Relaxed structures: SbMnO3

In SbMnO3, every Sb atom was replaced by P or As. Each began in the structure of SbMnO3, and the atoms and the lattice relaxed within its symmetry.

AsMnO3 (I4mm), held on the lattice of SbMnO3, spin-polarized, relaxed in rev-vdW-DF2 (VASP):
{"group": "I4mm", "cell": {"a": 5.161, "c": 9.251}, "sites": [["As", "4b", 0, 0.5, 0.0144], ["Mn", "2a", 0, 0, 0.2437], ["Mn", "2a", 0, 0, 0.6703], ["O", "2a", 0, 0, 0.4426], ["O", "2a", 0, 0, 0.8601], ["O", "8c", 0.2459, 0.2459, 0.1315]]}
